Relaxed structures: Ga5AlPSb5

One point defect at a time was put into Ga5AlPSb5: Al-on-Sb antisite (site 2 of 5); Sb vacancy (site 3 of 5); Li interstitial. The perfect cell has 24 atoms. Its lattice was held, and the atoms relaxed.

Ga5AlPSb5 (P1), relaxed in r2SCAN+rVV10:
24
Lattice="-2.4514 -4.2519 6.9423 -2.4514 4.2519 6.9423 -11.0148 2.1259 0.0059" pbc="T T T"
Ga -4.926 0 3.287
Ga -12.208 0.001 3.521
Al -8.569 2.125 3.456
Ga -12.208 4.253 3.521
Sb -2.493 0.002 4.284
Sb -6.104 2.126 4.343
Sb -9.755 -0.001 4.412
Sb -9.755 4.251 4.412
Ga -2.488 0 6.901
Ga -6.27 -2.126 7.047
Ga -9.612 -0.001 7.035
Ga -6.27 2.126 7.047
Ga -9.612 4.251 7.035
Sb -10.983 -2.127 7.78
Sb -3.725 -2.125 7.839
P -7.35 0 7.815
Sb -10.983 2.125 7.78
Sb -3.725 2.127 7.839
P -7.35 4.252 7.815
Ga -7.378 0 10.23
Al -11.021 2.125 10.399
Sb -4.944 0.002 11.227
Sb -8.555 2.126 11.286
Ga -4.94 0 13.843

A neutral Al-on-Sb antisite (site 2 of 5) in Ga5AlPSb5 (P1), 24-atom cell, relaxed in r2SCAN:
24
Lattice="-2.4632 -4.2696 6.9698 -2.4632 4.2696 6.9698 -11.0641 2.1348 0.0071" pbc="T T T"
Ga -4.97 0 3.314
Al -8.602 2.136 3.489
Sb -2.509 0 4.309
Sb -6.121 2.172 4.342
Sb -9.821 -0.004 4.413
Sb -9.815 4.269 4.439
Ga -9.656 0 7.049
Ga -2.521 0.001 6.951
Ga -6.293 -2.126 7.053
Ga -6.292 2.127 7.054
Ga -9.646 4.268 7.082
Sb -11.032 -2.132 7.826
P -7.4 0.002 7.817
Sb -11.041 2.13 7.812
Sb -3.744 -2.154 7.903
Sb -3.745 2.156 7.897
P -7.378 4.269 7.851
Ga -7.277 0.003 10.237
Al -11.069 2.129 10.444
Ga -14.757 0.075 10.578
Ga -14.764 4.195 10.567
Al -5.034 0 11.243
Sb -8.588 2.1 11.308
Ga -4.902 0 13.801

A neutral Al-on-Sb antisite (site 2 of 5) in Ga5AlPSb5 (P1), 24-atom cell, relaxed in PBEsol:
24
Lattice="-2.4502 -4.2564 6.9426 -2.4503 4.2562 6.9424 -11.0204 2.1282 0.002" pbc="T T T"
Ga -4.954 0 3.295
Al -8.562 2.131 3.469
Sb -2.498 0.001 4.285
Sb -6.082 2.17 4.331
Sb -9.776 -0.005 4.395
Sb -9.773 4.256 4.426
Ga -2.517 0 6.922
Ga -6.275 -2.123 7.031
Ga -9.61 0 7.024
Ga -6.273 2.125 7.032
Ga -9.599 4.254 7.061
Sb -10.987 -2.126 7.785
P -7.358 0.002 7.777
Sb -10.999 2.123 7.766
P -7.338 4.255 7.819
Sb -3.729 -2.151 7.874
Sb -3.73 2.154 7.866
Ga -7.254 0.003 10.18
Al -11.015 2.12 10.393
Ga -14.695 0.078 10.532
Ga -14.702 4.177 10.52
Al -5.014 0.001 11.201
Sb -8.536 2.089 11.268
Ga -4.881 0.001 13.747

A neutral Al-on-Sb antisite (site 2 of 5) in Ga5AlPSb5 (P1), 24-atom cell, relaxed in r2SCAN+rVV10:
24
Lattice="-2.4514 -4.2519 6.9423 -2.4514 4.2519 6.9423 -11.0148 2.1259 0.0059" pbc="T T T"
Ga -4.947 0 3.299
Al -8.563 2.127 3.472
Sb -2.498 0.001 4.291
Sb -6.089 2.164 4.326
Sb -9.778 -0.003 4.397
Sb -9.771 4.251 4.425
Ga -2.513 0 6.923
Ga -6.263 -2.118 7.026
Ga -9.612 0 7.022
Ga -6.263 2.119 7.026
Ga -9.601 4.249 7.056
Sb -10.984 -2.124 7.791
P -7.363 0.002 7.781
Sb -10.995 2.122 7.776
P -7.34 4.251 7.818
Sb -3.726 -2.147 7.876
Sb -3.727 2.149 7.868
Ga -7.245 0.003 10.19
Al -11.018 2.121 10.401
Ga -14.69 0.076 10.539
Ga -14.699 4.176 10.527
Al -5.013 0 11.198
Sb -8.545 2.09 11.265
Ga -4.882 0.001 13.744

A neutral Sb vacancy (site 3 of 5) in Ga5AlPSb5 (P1), 24-atom cell, relaxed in r2SCAN:
23
Lattice="-2.4632 -4.2696 6.9698 -2.4632 4.2696 6.9698 -11.0641 2.1348 0.0071" pbc="T T T"
Ga -4.664 0.35 3.138
Al -8.691 2.01 3.48
Sb -6.189 2.161 4.347
Sb -9.642 -0.273 4.395
Sb -2.312 -0.009 4.359
Sb -9.767 4.235 4.451
Ga -6.558 -2.09 6.702
Ga -9.7 0.047 7.02
Ga -13.512 2.123 7.059
Ga -6.341 2.086 7.087
Ga -9.749 4.184 7.118
Sb -3.917 -2.115 7.735
Sb -11.062 -2.135 7.807
P -7.47 0.027 7.839
Sb -3.757 2.152 7.847
P -7.421 4.244 7.792
Sb -10.989 2.075 8.122
Ga -7.81 0.298 10.258
Ga -3.708 -2.005 10.409
Ga -14.634 4.156 10.485
Al -10.317 1.835 10.897
Sb -5.189 0.078 11.228
Ga -4.985 0.048 13.871

A neutral Sb vacancy (site 3 of 5) in Ga5AlPSb5 (P1), 24-atom cell, relaxed in PBEsol:
23
Lattice="-2.4502 -4.2564 6.9426 -2.4503 4.2562 6.9424 -11.0204 2.1282 0.002" pbc="T T T"
Ga -4.633 0.343 3.128
Al -8.673 1.993 3.458
Sb -2.273 -0.008 4.346
Sb -6.168 2.16 4.326
Sb -9.585 -0.311 4.365
Sb -9.726 4.227 4.432
Ga -6.543 -2.087 6.665
Ga -9.661 0.066 6.982
Ga -13.454 2.12 7.034
Ga -6.323 2.083 7.056
Ga -9.717 4.166 7.095
Sb -3.916 -2.106 7.694
P -7.39 4.233 7.749
Sb -11.012 -2.117 7.763
P -7.438 0.026 7.801
Sb -3.743 2.154 7.811
Sb -10.95 2.069 8.127
Ga -7.793 0.305 10.211
Ga -3.691 -1.983 10.359
Ga -14.561 4.133 10.436
Al -10.203 1.802 10.893
Sb -5.188 0.083 11.174
Ga -4.959 0.057 13.81

A neutral Sb vacancy (site 3 of 5) in Ga5AlPSb5 (P1), 24-atom cell, relaxed in r2SCAN+rVV10:
23
Lattice="-2.4514 -4.2519 6.9423 -2.4514 4.2519 6.9423 -11.0148 2.1259 0.0059" pbc="T T T"
Ga -4.642 0.335 3.131
Al -8.659 2.003 3.463
Sb -2.291 -0.012 4.345
Sb -6.16 2.152 4.33
Sb -9.59 -0.284 4.374
Sb -9.726 4.225 4.431
Ga -6.53 -2.081 6.668
Ga -9.659 0.054 6.988
Ga -13.448 2.116 7.033
Ga -6.317 2.076 7.057
Ga -9.711 4.165 7.089
Sb -3.908 -2.104 7.698
Sb -11.014 -2.122 7.77
P -7.437 0.023 7.807
Sb -3.742 2.145 7.814
P -7.388 4.226 7.757
Sb -10.943 2.065 8.106
Ga -7.78 0.306 10.219
Ga -3.695 -1.99 10.363
Ga -14.56 4.135 10.441
Al -10.23 1.822 10.877
Sb -5.175 0.082 11.18
Ga -4.965 0.049 13.812

A neutral Li interstitial in Ga5AlPSb5 (P1), 24-atom cell, relaxed in r2SCAN:
25
Lattice="-2.4632 -4.2696 6.9698 -2.4632 4.2696 6.9698 -11.0641 2.1348 0.0071" pbc="T T T"
Ga -4.912 -0.001 3.257
Ga -12.268 0.008 3.527
Al -8.612 2.135 3.481
Ga -12.265 4.264 3.524
Sb -2.495 0.003 4.296
Sb -9.801 -0.008 4.413
Sb -6.134 2.103 4.357
Sb -9.797 4.276 4.411
Li -5.054 4.27 6.106
Ga -2.488 0.005 6.921
Ga -13.477 -2.14 6.976
Ga -9.687 0.013 7.048
Ga -9.617 4.254 7.043
Ga -6.379 -2.065 7.137
Ga -6.38 2.066 7.133
Sb -10.97 -2.151 7.828
P -7.419 0.004 7.835
Sb -11.023 2.149 7.808
P -7.338 4.265 7.801
Sb -3.749 -2.124 7.856
Sb -3.759 2.124 7.859
Ga -7.44 0.001 10.232
Al -11.065 2.133 10.432
Sb -4.97 0 11.266
Sb -8.594 2.167 11.328

A neutral Li interstitial in Ga5AlPSb5 (P1), 24-atom cell, relaxed in PBEsol:
25
Lattice="-2.4502 -4.2564 6.9426 -2.4503 4.2562 6.9424 -11.0204 2.1282 0.002" pbc="T T T"
Ga -4.894 0 3.235
Ga -12.219 0.008 3.514
Al -8.58 2.129 3.464
Ga -12.216 4.252 3.51
Sb -2.488 0.004 4.276
Sb -6.106 2.094 4.344
Sb -9.76 -0.01 4.397
Sb -9.757 4.265 4.396
Li -5.017 4.255 6.073
Ga -13.418 -2.134 6.943
Ga -2.484 0.006 6.892
Ga -9.645 0.015 7.02
Ga -9.569 4.237 7.015
Ga -6.349 -2.061 7.109
Ga -6.35 2.061 7.104
Sb -10.918 -2.148 7.79
Sb -3.732 -2.12 7.827
P -7.386 0.004 7.799
Sb -10.982 2.145 7.766
Sb -3.743 2.121 7.831
P -7.296 4.252 7.761
Ga -7.415 0.001 10.189
Al -11.014 2.125 10.384
Sb -4.955 0 11.22
Sb -8.551 2.163 11.289

A neutral Li interstitial in Ga5AlPSb5 (P1), 24-atom cell, relaxed in r2SCAN+rVV10:
25
Lattice="-2.4514 -4.2519 6.9423 -2.4514 4.2519 6.9423 -11.0148 2.1259 0.0059" pbc="T T T"
Ga -4.89 0 3.238
Ga -12.213 0.008 3.514
Al -8.574 2.126 3.467
Ga -12.209 4.247 3.51
Sb -2.485 0.004 4.277
Sb -6.103 2.091 4.342
Sb -9.757 -0.009 4.397
Sb -9.753 4.259 4.395
Li -5.028 4.252 6.081
Ga -13.416 -2.132 6.947
Ga -2.479 0.006 6.891
Ga -9.643 0.014 7.021
Ga -9.571 4.235 7.015
Ga -6.351 -2.055 7.11
Ga -6.352 2.056 7.106
Sb -10.919 -2.144 7.794
Sb -3.733 -2.114 7.826
P -7.385 0.004 7.805
Sb -10.976 2.142 7.772
Sb -3.743 2.115 7.83
P -7.301 4.248 7.766
Ga -7.408 0.001 10.192
Al -11.013 2.124 10.388
Sb -4.949 -0.001 11.221
Sb -8.552 2.161 11.285
